Relaxed structures: NiCu7

One point defect at a time was put into NiCu7: Ni vacancy; Cu vacancy (site 2 of 5). The perfect cell has 32 atoms. Its lattice was held, and the atoms relaxed.

NiCu7 (P2/m), relaxed in r2SCAN:
{"group": "P2/m", "cell": {"a": 4.343, "b": 2.529, "c": 8.351, "beta": 100.4}, "sites": [["Cu", "1b", 0, 0.5, 0], ["Cu", "1c", 0, 0, 0.5], ["Cu", "1d", 0.5, 0, 0], ["Cu", "2m", 0.2529, 0, 0.2529], ["Cu", "2n", 0.2499, 0.5, 0.7489], ["Ni", "1h", 0.5, 0.5, 0.5]]}

NiCu7 (P2/m), relaxed in PBEsol:
{"group": "P2/m", "cell": {"a": 4.33, "b": 2.519, "c": 8.323, "beta": 100.37}, "sites": [["Cu", "1b", 0, 0.5, 0], ["Cu", "1c", 0, 0, 0.5], ["Cu", "1d", 0.5, 0, 0], ["Cu", "2m", 0.2528, 0, 0.2528], ["Cu", "2n", 0.2499, 0.5, 0.7489], ["Ni", "1h", 0.5, 0.5, 0.5]]}

A neutral Ni vacancy in NiCu7 (P2/m), 32-atom cell, relaxed in r2SCAN:
{"group": "C2/m", "cell": {"a": 8.686, "b": 10.116, "c": 8.689, "beta": 109.04}, "sites": [["Cu", "2a", 0, 0, 0], ["Cu", "2b", 0, 0.5, 0], ["Cu", "4g", 0, 0.2491, 0], ["Cu", "4i", 0.2481, 0, 0.7472], ["Cu", "4i", 0.2492, 0, 0.2511], ["Cu", "8j", 0.0004, 0.124, 0.7441], ["Cu", "8j", 0.0006, 0.3751, 0.2525], ["Cu", "8j", 0.247, 0.1244, 0.5002], ["Cu", "8j", 0.2491, 0.2503, 0.748], ["Cu", "8j", 0.2499, 0.1249, 0.9989], ["Ni", "2d", 0, 0.5, 0.5], ["Ni", "4h", 0, 0.2525, 0.5]]}

A neutral Ni vacancy in NiCu7 (P2/m), 32-atom cell, relaxed in PBEsol:
{"group": "C2/m", "cell": {"a": 8.66, "b": 10.077, "c": 8.663, "beta": 109.08}, "sites": [["Cu", "2a", 0, 0, 0], ["Cu", "2b", 0, 0.5, 0], ["Cu", "4g", 0, 0.2491, 0], ["Cu", "4i", 0.248, 0, 0.7471], ["Cu", "4i", 0.2492, 0, 0.251], ["Cu", "8j", 0.0005, 0.124, 0.7441], ["Cu", "8j", 0.0006, 0.3751, 0.2525], ["Cu", "8j", 0.2469, 0.1244, 0.5002], ["Cu", "8j", 0.2492, 0.2503, 0.7481], ["Cu", "8j", 0.2499, 0.1249, 0.9989], ["Ni", "2d", 0, 0.5, 0.5], ["Ni", "4h", 0, 0.2523, 0.5]]}

A neutral Cu vacancy (site 2 of 5) in NiCu7 (P2/m), 32-atom cell, relaxed in r2SCAN:
31
Lattice="-4.343 5.0581 0.016 -4.343 -5.0581 0.016 2.8651 0 8.2034" pbc="T T T"
Cu -4.334 -3.794 0.017
Cu -4.34 -1.267 0.025
Cu -6.502 0.015 0.046
Cu -2.174 -0.005 0.012
Cu -4.347 1.265 0.037
Cu -6.502 2.514 0.046
Cu -2.174 2.534 0.012
Cu -4.34 3.796 0.025
Cu -3.591 -2.544 2.093
Cu -1.452 -1.288 2.066
Cu -5.795 -1.241 2.082
Cu -7.934 0.015 2.109
Cu -3.631 0.009 2.092
Cu -1.452 1.265 2.068
Cu -3.631 2.52 2.092
Ni -2.915 -3.794 4.112
Cu -5.085 -2.522 4.12
Ni -2.914 -1.263 4.109
Cu -5.1 0.021 4.097
Cu -0.742 -0.008 4.104
Ni -2.92 1.265 4.119
Cu -5.1 2.508 4.097
Ni -2.914 3.792 4.109
Cu -2.205 -2.529 6.138
Cu -0.023 -1.273 6.147
Cu 2.138 0 6.122
Cu -0.022 1.265 6.15
Cu -4.366 -1.256 6.163
Cu -2.201 0 6.156
Cu -4.366 1.265 6.167
Cu -2.201 2.529 6.156

A neutral Cu vacancy (site 2 of 5) in NiCu7 (P2/m), 32-atom cell, relaxed in PBEsol:
31
Lattice="-4.3299 5.0384 0.0146 -4.3299 -5.0384 0.0146 2.859 0 8.1771" pbc="T T T"
Cu -4.322 -3.779 0.015
Cu -4.326 -1.263 0.024
Cu -6.483 0.015 0.045
Cu -2.168 -0.005 0.011
Cu -4.334 1.26 0.037
Cu -6.483 2.504 0.045
Cu -2.168 2.524 0.011
Cu -4.326 3.782 0.024
Cu -3.579 -2.534 2.083
Cu -1.447 -1.283 2.058
Cu -5.777 -1.236 2.073
Cu -7.909 0.015 2.098
Cu -3.621 0.009 2.082
Cu -1.447 1.26 2.06
Cu -3.621 2.51 2.082
Ni -2.904 -3.779 4.096
Cu -5.068 -2.512 4.105
Ni -2.904 -1.258 4.094
Cu -5.084 0.021 4.081
Cu -0.738 -0.007 4.09
Ni -2.91 1.26 4.104
Cu -5.084 2.498 4.081
Ni -2.904 3.777 4.094
Cu -2.197 -2.519 6.118
Cu -4.351 -1.251 6.142
Cu -0.021 -1.268 6.128
Cu -2.192 0 6.136
Cu 2.133 0 6.104
Cu -4.351 1.26 6.146
Cu -0.02 1.26 6.13
Cu -2.192 2.519 6.136
